Relaxed structures: Mg2Cd2I5Cl3

Biaxial strain was applied to a sheet of Mg2Cd2I5Cl3 in its plane. Positive strain is tensile. Only the atoms relaxed in the strained cells.

A sheet of Mg2Cd2I5Cl3, +1% biaxial strain in its plane, relaxed in PBEsol (GPAW):
12
Lattice="8.0129 0 0 -4.0065 7.056 0 0 0 16.1628" pbc="T T F"
I 2.003 1.124 6.385
I -0.005 4.718 6.359
I 4.012 4.718 6.359
Cl 6.01 1.067 6.884
Cd 2.003 3.49 8.082
Cd -2.003 3.552 8.123
Mg 0.081 7.024 8.142
Mg 3.925 7.024 8.142
Cl -2.003 6.039 9.34
Cl 2.003 5.935 9.407
I -0.005 2.352 9.878
I 4.012 2.352 9.878

A sheet of Mg2Cd2I5Cl3, +2% biaxial strain in its plane, relaxed in PBEsol (GPAW):
12
Lattice="8.0923 0 0 -4.0461 7.1259 0 0 0 16.1628" pbc="T T F"
I 2.023 1.133 6.397
I -0.008 4.762 6.379
I 4.054 4.762 6.379
Cl 6.069 1.075 6.898
Cd 2.023 3.522 8.073
Cd -2.023 3.593 8.132
Mg 0.088 7.092 8.142
Mg 3.958 7.092 8.142
Cl -2.023 6.102 9.327
Cl 2.023 5.993 9.393
I -0.004 2.377 9.858
I 4.05 2.377 9.858

A sheet of Mg2Cd2I5Cl3, +4% biaxial strain in its plane, relaxed in PBEsol (GPAW):
12
Lattice="8.2509 0 0 -4.1255 7.2656 0 0 0 16.1628" pbc="T T F"
I 2.063 1.149 6.422
I -0.012 4.851 6.42
I 4.137 4.851 6.42
Cl 6.188 1.089 6.922
Cd 2.063 3.578 8.051
Mg 0.11 7.231 8.138
Mg 4.015 7.231 8.138
Cd -2.063 3.69 8.162
Cl -2.063 6.226 9.303
Cl 2.063 6.111 9.368
I -0.003 2.425 9.816
I 4.129 2.425 9.816
